Relaxed structures: TaW3S8

One point defect at a time was put into TaW3S8: S vacancy (site 4 of 4); W vacancy (site 3 of 3). The perfect cell has 24 atoms. Its lattice was held, and the atoms relaxed.

TaW3S8 (Pmm2), relaxed in r2SCAN+D3(BJ) (VASP):
{"group": "Pmm2", "cell": {"a": 3.21, "b": 12.265, "c": 5.565}, "sites": [["S", "2g", 0, 0.1261, 0.1703], ["S", "2g", 0, 0.3741, 0.8337], ["S", "2h", 0.5, 0.1285, 0.6628], ["S", "2h", 0.5, 0.374, 0.3337], ["Ta", "1a", 0, 0, 0.8293], ["W", "1b", 0, 0.5, 0.167], ["W", "1c", 0.5, 0, 0.3358], ["W", "1d", 0.5, 0.5, 0.667]]}

A neutral S vacancy (site 4 of 4) in TaW3S8 (Pmm2), 24-atom cell, relaxed in r2SCAN+D3(BJ) (VASP):
23
Lattice="-6.4202 0 0 3.2101 0 5.5655 0 12.2647 0" pbc="T T T"
S -3.208 4.594 0.928
S -0.002 4.594 0.928
S -3.213 7.685 0.93
S 0.003 7.685 0.93
Ta -3.313 12.247 1.002
Ta 0.103 12.247 1.002
S -1.605 1.528 1.843
S -4.815 1.673 1.867
W -4.815 6.136 1.857
W -1.605 6.141 1.857
S -1.605 10.708 1.878
W 1.605 12.253 3.586
S -1.605 4.594 3.711
S 1.605 4.594 3.714
S -1.605 7.686 3.712
S 1.605 7.684 3.71
W -1.605 12.258 3.723
S -3.249 1.514 4.633
S 0.039 1.514 4.633
W -3.21 6.14 4.639
W 0 6.14 4.639
S -3.24 10.724 4.594
S 0.03 10.724 4.594

A neutral S vacancy (site 4 of 4) in TaW3S8 (Pmm2), 24-atom cell, relaxed in PBE+D3(BJ) (VASP):
23
Lattice="-6.3846 0 0 3.1923 0 5.5343 0 12.0066 0" pbc="T T T"
S -3.191 4.443 0.923
S -0.002 4.443 0.923
S -3.195 7.561 0.924
S 0.003 7.561 0.924
Ta -3.285 11.992 0.988
Ta 0.092 11.992 0.988
S -1.596 1.547 1.831
W -4.788 5.998 1.846
W -1.596 6.003 1.846
S -4.788 1.679 1.857
S -1.596 10.44 1.869
W 1.596 -0.001 3.585
W -1.596 0.003 3.7
S -1.596 4.443 3.689
S 1.596 4.443 3.692
S -1.596 7.562 3.691
S 1.596 7.56 3.689
S -3.229 1.536 4.611
S 0.036 1.536 4.611
W -3.192 6.001 4.613
W 0 6.001 4.613
S -3.22 10.458 4.568
S 0.028 10.458 4.568

A neutral W vacancy (site 3 of 3) in TaW3S8 (Pmm2), 24-atom cell, relaxed in r2SCAN+D3(BJ) (VASP):
{"group": "Amm2", "cell": {"a": 12.265, "b": 6.42, "c": 11.131}, "sites": [["S", "4c", 0.1281, 0, 0.4178], ["S", "4c", 0.1288, 0, 0.9179], ["S", "4c", 0.3735, 0, 0.5883], ["S", "4c", 0.3783, 0, 0.084], ["S", "8f", 0.1262, 0.2495, 0.1639], ["S", "8f", 0.3737, 0.244, 0.8321], ["Ta", "4d", 0, 0.2489, 0.8344], ["W", "2a", 0, 0, 0.0808], ["W", "2a", 0, 0, 0.5817], ["W", "2b", 0.5, 0, 0.9087], ["W", "4e", 0.5, 0.2369, 0.6718]]}

A neutral W vacancy (site 3 of 3) in TaW3S8 (Pmm2), 24-atom cell, relaxed in PBE+D3(BJ) (VASP):
{"group": "Amm2", "cell": {"a": 12.007, "b": 6.385, "c": 11.069}, "sites": [["S", "4c", 0.1322, 0, 0.4178], ["S", "4c", 0.1325, 0, 0.9181], ["S", "4c", 0.3704, 0, 0.5871], ["S", "4c", 0.3738, 0, 0.084], ["S", "8f", 0.1304, 0.2497, 0.1637], ["S", "8f", 0.3706, 0.246, 0.8328], ["Ta", "4d", 0, 0.2496, 0.8338], ["W", "2a", 0, 0, 0.0815], ["W", "2a", 0, 0, 0.5819], ["W", "2b", 0.5, 0, 0.9106], ["W", "4e", 0.5, 0.2397, 0.6709]]}
